Relaxed structures: MnTe

In MnTe, every Mn atom was replaced by Fe or Zn. Each began in the structure of MnTe, and the atoms and the lattice relaxed within its symmetry.

MnTe (Cmcm), spin-polarized, relaxed in LDA (CP2K):
{"group": "Cmcm", "cell": {"a": 3.965, "b": 7.232, "c": 6.005}, "sites": [["Mn", "4a", 0, 0, 0], ["Te", "4c", 0, 0.333, 0.25]]}

ZnTe (Cmcm), unstable to distortion according to a learned potential, relaxed in LDA (CP2K):
{"group": "Cmcm", "cell": {"a": 3.978, "b": 6.89, "c": 6.577}, "sites": [["Te", "4c", 0, 0.3329, 0.75], ["Zn", "4a", 0, 0, 0]]}

ZnTe (Cmcm), held on the lattice of MnTe, relaxed in LDA (CP2K):
{"group": "Cmcm", "cell": {"a": 3.965, "b": 7.231, "c": 6.005}, "sites": [["Te", "4c", 0, 0.3326, 0.25], ["Zn", "4a", 0, 0, 0]]}
